TaRuCoCu (Pmmm)

The starting structure is a calculated one from the Alexandria database (agm005214049).

PBEsol: plane-wave DFT (our DFT code), gave the structure
HSE06: hybrid DFT (our DFT code), at the PBEsol geometry
r2SCAN+SOC: meta-GGA DFT (VASP), at the PBEsol geometry
MACE-MPA-0: machine-learned potential, relaxed for itself

Computing times, on virtual CPUs of a shared AMD EPYC server
Method | k-points | One run
PBEsol (our DFT code) | 10×9×9 | 56 s on 1 CPU
r2SCAN+SOC (VASP) | 10×9×9 | not given
r2SCAN (GPAW) | 10×9×9 | not given
HSE06 (our DFT code) | 8×7×7 | 62 s on 4 CPUs
HISS (our DFT code) | 8×7×7 | 72 s on 4 CPUs
MACE-MPA-0 | n/a | under 1 s on 1 CPU
PBEsol+DMFT (w2dynamics) | 14×12×12 | not given
One run is the wall time to compute the 4-atom cell from scratch, at fixed geometry with those k-points, plus any analysis of its bands, orbitals and charges, which differs between methods. DMFT's k-points and times are for primitive cells, which can have fewer atoms, and one run covers its bands and all the iterations of its loop.

HSE06 tends to make a metal's bands too wide and its moments too large, so a GGA is often nearer to measurement. The density of states is a broadened average over interpolated bands, and can be 20% or more from the value at the Fermi level itself. Bulk TaRuCoCu was computed with parallel spins. At its relaxed geometry under PBEsol, one antiparallel start ends within 15 meV per magnetic atom, so the true order is left open.

Property | PBEsol | HSE06 | r2SCAN+SOC | MACE-MPA-0
Formation energy (eV/atom) | −0.151 | n/a | n/a | −0.147
Spin moment per atom (μB) | 0.15 | 0.34 | 0.23 | n/a
Volume per atom (Å³) | 12.93 | n/a | n/a | 13.40
Bulk modulus (GPa) | 251 | n/a | n/a | 247
Density of states at E_F (states/eV per atom) | 0.80 | 0.37 | 0.43 | n/a
Shear modulus (GPa) | 111 | n/a | n/a | 92

It has no band gap in PBEsol, and the states at the Fermi level are mainly Co d and Ru d. It has none in HSE06 or HISS either. Dynamical mean-field theory (PBEsol+DMFT in w2dynamics; U = 7.3 eV and J = 0.88 eV on Co d; U = 4.7 eV and J = 0.62 eV on Ru d) describes the paramagnet at 600 K. Such results depend on U and J. The paramagnet is a Fermi liquid. It has a mass enhancement of 1.6 and no large unscreened d moment.

At 0 K, PBEsol finds no imaginary vibration at the zone centre.

data_TaRuCoCu
_symmetry_space_group_name_H-M 'Pmmm'
_symmetry_Int_Tables_number 47
_cell_length_a 3.517
_cell_length_b 3.833
_cell_length_c 3.835
_cell_angle_alpha 90
_cell_angle_beta 90
_cell_angle_gamma 90
loop_
_atom_site_label
_atom_site_fract_x
_atom_site_fract_y
_atom_site_fract_z
Co1 0.5 0 0.5
Cu1 0 0.5 0.5
Ru1 0.5 0.5 0
Ta1 0 0 0